Relaxed structures: PdNiIn2

Films of PdNiIn2 with (110) faces were cut to different thicknesses. Each has the bulk's composition, and bare surfaces. The in-plane lattice was held at the bulk's, and all atoms relaxed.

The (110) surface of PdNiIn2 (Fm-3m), 4.5 Å film, relaxed in r2SCAN:
8
Lattice="4.525 0 0 0 6.3993 0 0 0 15.2504" pbc="T T F"
In 0 1.661 6.364
In 0 4.738 6.364
Pd 2.263 0 6.553
Ni 2.263 3.2 6.787
Ni 0 0 8.463
Pd 0 3.2 8.697
In 2.263 1.539 8.886
In 2.263 4.861 8.886

The (110) surface of PdNiIn2 (Fm-3m), 4.5 Å film, relaxed in PBEsol:
8
Lattice="4.5008 0 0 0 6.3651 0 0 0 15.2504" pbc="T T F"
In 0 1.648 6.362
In 0 4.717 6.362
Pd 2.25 0 6.571
Ni 2.25 3.183 6.789
Ni 0 0 8.462
Pd 0 3.183 8.679
In 2.25 1.535 8.888
In 2.25 4.83 8.888

The (110) surface of PdNiIn2 (Fm-3m), 6.8 Å film, relaxed in r2SCAN:
12
Lattice="4.525 0 0 0 6.3993 0 0 0 17.5008" pbc="T T F"
In 0 1.641 6.338
In 0 4.759 6.338
Pd 2.263 0 6.562
Ni 2.263 3.2 6.726
Ni 0 0 8.75
In 2.263 1.57 8.75
Pd 0 3.2 8.75
In 2.263 4.829 8.75
Ni 2.263 3.2 10.775
Pd 2.263 0 10.939
In 0 1.641 11.163
In 0 4.759 11.163

The (110) surface of PdNiIn2 (Fm-3m), 6.8 Å film, relaxed in PBEsol:
12
Lattice="4.5008 0 0 0 6.3651 0 0 0 17.5008" pbc="T T F"
In 0 1.629 6.35
In 0 4.736 6.35
Pd 2.25 0 6.57
Ni 2.25 3.183 6.735
Ni 0 0 8.75
In 2.25 1.56 8.75
Pd 0 3.183 8.75
In 2.25 4.805 8.75
Ni 2.25 3.183 10.766
Pd 2.25 0 10.93
In 0 1.629 11.151
In 0 4.736 11.151

The (110) surface of PdNiIn2 (Fm-3m), 9.0 Å film, relaxed in r2SCAN:
16
Lattice="4.525 0 0 0 6.3993 0 0 0 19.7512" pbc="T T F"
In 0 1.645 6.33
In 0 4.755 6.33
Pd 2.263 0 6.508
Ni 2.263 3.2 6.671
In 2.263 1.579 8.699
In 2.263 4.821 8.699
Pd 0 3.2 8.808
Ni 0 0 8.868
Pd 2.263 0 10.943
Ni 2.263 3.2 10.883
In 0 1.621 11.052
In 0 4.778 11.052
Ni 0 0 13.08
Pd 0 3.2 13.244
In 2.263 1.555 13.421
In 2.263 4.844 13.421

The (110) surface of PdNiIn2 (Fm-3m), 9.0 Å film, relaxed in PBEsol:
16
Lattice="4.5008 0 0 0 6.3651 0 0 0 19.7512" pbc="T T F"
In 0 1.631 6.347
In 0 4.734 6.347
Pd 2.25 0 6.529
Ni 2.25 3.183 6.69
In 2.25 1.568 8.712
In 2.25 4.797 8.712
Pd 0 3.183 8.798
Ni 0 0 8.867
Ni 2.25 3.183 10.884
Pd 2.25 0 10.953
In 0 1.614 11.039
In 0 4.751 11.039
Ni 0 0 13.061
Pd 0 3.183 13.223
In 2.25 1.552 13.405
In 2.25 4.814 13.405
